Relaxed structures: Cd4Zn4Se7Te

Shear strain was applied to Cd4Zn4Se7Te between [11-20] and [0001]. The strain is the decrease of the right angle between them, in hundredths of a radian. Indices refer to the conventional cell of the ordered crystal (P3m1). Only the atoms relaxed in the strained cells.

Cd4Zn4Se7Te (P3m1), relaxed in HSE06 (VASP):
{"group": "P3m1", "cell": {"a": 4.208, "c": 27.881}, "sites": [["Cd", "1a", 0, 0, 0.3675], ["Cd", "1c", "2/3", "1/3", 0.2365], ["Cd", "1c", "2/3", "1/3", 0.5146], ["Cd", "1c", "2/3", "1/3", 0.7599], ["Se", "1a", 0, 0, 0.2009], ["Se", "1a", 0, 0, 0.7242], ["Se", "1a", 0, 0, 0.9706], ["Se", "1c", "2/3", "1/3", 0.086], ["Se", "1c", "2/3", "1/3", 0.3315], ["Se", "1c", "2/3", "1/3", 0.6093], ["Se", "1c", "2/3", "1/3", 0.8551], ["Te", "1a", 0, 0, 0.4684], ["Zn", "1a", 0, 0, 0.1124], ["Zn", "1a", 0, 0, 0.6357], ["Zn", "1a", 0, 0, 0.8819], ["Zn", "1c", "2/3", "1/3", 0.9972]]}

Cd4Zn4Se7Te (P3m1), relaxed in PBEsol (GPAW):
{"group": "P3m1", "cell": {"a": 4.152, "c": 27.623}, "sites": [["Cd", "1a", 0, 0, 0.3676], ["Cd", "1c", "2/3", "1/3", 0.2365], ["Cd", "1c", "2/3", "1/3", 0.5153], ["Cd", "1c", "2/3", "1/3", 0.7604], ["Se", "1a", 0, 0, 0.2005], ["Se", "1a", 0, 0, 0.7239], ["Se", "1a", 0, 0, 0.9705], ["Se", "1c", "2/3", "1/3", 0.0859], ["Se", "1c", "2/3", "1/3", 0.3313], ["Se", "1c", "2/3", "1/3", 0.6094], ["Se", "1c", "2/3", "1/3", 0.8553], ["Te", "1a", 0, 0, 0.4682], ["Zn", "1a", 0, 0, 0.1121], ["Zn", "1a", 0, 0, 0.6358], ["Zn", "1a", 0, 0, 0.8819], ["Zn", "1c", "2/3", "1/3", 0.9972]]}

Cd4Zn4Se7Te (P3m1), +2.25% shear strain between [11-20] and [0001], relaxed in HSE06 (VASP):
16
Lattice="2.1039 0.0236 3.644 2.1039 0.0236 -3.644 0.315 27.88 0" pbc="T T T"
Zn 4.216 3.182 -0.001
Se 4.241 5.649 0
Cd 4.288 10.293 0.006
Te 0.19 13.058 0.001
Zn 0.224 17.724 0
Se 0.247 20.19 -0.001
Zn 0.292 24.587 -0.004
Se 0.31 27.06 -0.003
Se 2.115 2.421 1.214
Cd 2.128 6.618 1.215
Se 2.194 9.265 1.22
Cd 2.285 14.37 1.216
Se 2.331 17.011 1.215
Cd 2.342 21.21 1.214
Se 2.398 23.864 1.211
Zn 2.411 27.827 1.212

Cd4Zn4Se7Te (P3m1), +2.25% shear strain between [11-20] and [0001], relaxed in PBEsol (GPAW):
16
Lattice="2.0759 0.0234 3.5955 2.0759 0.0234 -3.5955 0.3108 27.6228 0" pbc="T T T"
Zn 4.16 3.142 0
Se 4.186 5.586 -0.001
Cd 4.227 10.201 0.001
Te 0.197 12.931 -0.001
Zn 0.213 17.561 0
Se 0.238 19.998 -0.001
Zn 0.29 24.36 0.001
Se 0.308 26.809 0
Se 2.089 2.395 1.199
Cd 2.101 6.557 1.198
Se 2.162 9.175 1.2
Cd 2.263 14.258 1.198
Se 2.293 16.857 1.199
Cd 2.305 21.029 1.198
Se 2.369 23.648 1.2
Zn 2.38 27.567 1.198

Cd4Zn4Se7Te (P3m1), +2.25% shear strain between [11-20] and [0001], relaxed in r2SCAN (VASP) (doubtful: the differences between the cells may be largely numerical noise or rounding):
16
Lattice="2.0947 0.0235 3.6281 2.0947 0.0235 -3.6281 0.3136 27.8527 0" pbc="T T T"
Zn 4.192 3.159 -0.006
Se 4.216 5.609 0.002
Cd 4.264 10.286 0.01
Te 0.206 13.042 0.004
Zn 0.224 17.72 -0.007
Se 0.245 20.169 -0.001
Zn 0.289 24.575 -0.001
Se 0.308 27.033 -0.002
Se 2.102 2.404 1.205
Cd 2.112 6.598 1.212
Se 2.18 9.237 1.219
Cd 2.292 14.378 1.214
Se 2.323 17.013 1.204
Cd 2.331 21.209 1.209
Se 2.388 23.857 1.209
Zn 2.4 27.799 1.207

Cd4Zn4Se7Te (P3m1), +4.5% shear strain between [11-20] and [0001], relaxed in HSE06 (VASP):
16
Lattice="2.1039 0.0471 3.644 2.1039 0.0471 -3.644 0.6299 27.88 0" pbc="T T T"
Zn 4.214 3.23 0.001
Se 4.268 5.697 0.004
Cd 4.364 10.342 0.011
Te 0.387 13.055 -0.005
Zn 0.456 17.723 -0.003
Se 0.502 20.19 -0.005
Zn 0.585 24.587 -0.004
Se 0.614 27.06 -0.003
Se 2.117 2.445 1.216
Cd 2.148 6.643 1.22
Se 2.279 9.289 1.226
Cd 2.474 14.393 1.211
Se 2.566 17.033 1.213
Cd 2.589 21.233 1.21
Se 2.694 23.888 1.213
Zn 2.711 27.851 1.213

Cd4Zn4Se7Te (P3m1), +4.5% shear strain between [11-20] and [0001], relaxed in PBEsol (GPAW):
16
Lattice="2.0759 0.0467 3.5955 2.0759 0.0467 -3.5955 0.6215 27.6228 0" pbc="T T T"
Zn 4.153 3.19 0.004
Se 4.204 5.634 0.001
Cd 4.295 10.25 0.009
Te 0.407 12.927 -0.009
Zn 0.449 17.56 -0.003
Se 0.494 19.997 -0.006
Zn 0.576 24.36 0.002
Se 0.604 26.809 0
Se 2.086 2.419 1.203
Cd 2.11 6.582 1.2
Se 2.239 9.199 1.208
Cd 2.468 14.279 1.191
Se 2.533 16.879 1.196
Cd 2.552 21.052 1.193
Se 2.66 23.671 1.201
Zn 2.672 27.591 1.199

Cd4Zn4Se7Te (P3m1), +4.5% shear strain between [11-20] and [0001], relaxed in r2SCAN (VASP) (doubtful: the differences between the cells may be largely numerical noise or rounding):
16
Lattice="2.0947 0.0471 3.6281 2.0947 0.0471 -3.6281 0.6272 27.8527 0" pbc="T T T"
Zn 4.199 3.208 0.008
Se 4.231 5.659 0.003
Cd 4.324 10.336 0.018
Te 0.41 13.038 -0.006
Zn 0.461 17.717 -0.004
Se 0.496 20.168 -0.005
Zn 0.586 24.574 -0.011
Se 0.615 27.034 -0.006
Se 2.111 2.43 1.217
Cd 2.117 6.624 1.213
Se 2.252 9.263 1.228
Cd 2.487 14.399 1.205
Se 2.563 17.034 1.207
Cd 2.573 21.231 1.204
Se 2.687 23.879 1.201
Zn 2.703 27.824 1.203

Cd4Zn4Se7Te (P3m1), +6.75% shear strain between [11-20] and [0001], relaxed in HSE06 (VASP):
16
Lattice="2.1039 0.0707 3.644 2.1039 0.0707 -3.644 0.9449 27.88 0" pbc="T T T"
Zn 4.212 3.278 0.005
Se 4.29 5.746 0.004
Cd 4.442 10.392 0.023
Te 0.59 13.051 -0.016
Zn 0.69 17.721 -0.006
Se 0.754 20.19 -0.013
Zn 0.876 24.587 -0.004
Se 0.918 27.06 -0.001
Se 2.119 2.47 1.222
Cd 2.161 6.669 1.22
Se 2.366 9.313 1.24
Cd 2.669 14.415 1.201
Se 2.803 17.056 1.211
Cd 2.834 21.256 1.202
Se 2.988 23.91 1.214
Zn 3.012 27.874 1.216

Cd4Zn4Se7Te (P3m1), +6.75% shear strain between [11-20] and [0001], relaxed in PBEsol (GPAW):
16
Lattice="2.0759 0.0701 3.5955 2.0759 0.0701 -3.5955 0.9323 27.6228 0" pbc="T T T"
Zn 4.154 3.239 0.009
Se 4.228 5.683 0.003
Cd 4.362 10.301 0.021
Te 0.61 12.92 -0.022
Zn 0.675 17.559 -0.007
Se 0.742 19.997 -0.013
Zn 0.866 24.359 0.004
Se 0.907 26.81 0
Se 2.091 2.444 1.209
Cd 2.126 6.608 1.202
Se 2.318 9.224 1.221
Cd 2.662 14.3 1.179
Se 2.764 16.901 1.193
Cd 2.792 21.074 1.186
Se 2.953 23.693 1.204
Zn 2.971 27.615 1.2

Cd4Zn4Se7Te (P3m1), +6.75% shear strain between [11-20] and [0001], relaxed in r2SCAN (VASP) (doubtful: the differences between the cells may be largely numerical noise or rounding):
16
Lattice="2.0947 0.0706 3.6281 2.0947 0.0706 -3.6281 0.9407 27.8527 0" pbc="T T T"
Zn 4.179 3.255 0.011
Se 4.244 5.706 0.005
Cd 4.395 10.385 0.033
Te 0.627 13.029 -0.025
Zn 0.7 17.718 -0.01
Se 0.753 20.169 -0.013
Zn 0.888 24.578 -0.001
Se 2.097 2.454 1.22
Cd 2.121 6.648 1.214
Se 2.333 9.285 1.244
Cd 2.695 14.42 1.188
Se 2.806 17.056 1.202
Cd 2.821 21.256 1.197
Se 2.992 23.904 1.21
Zn 2.995 27.848 1.204
Se 3.008 27.107 3.623
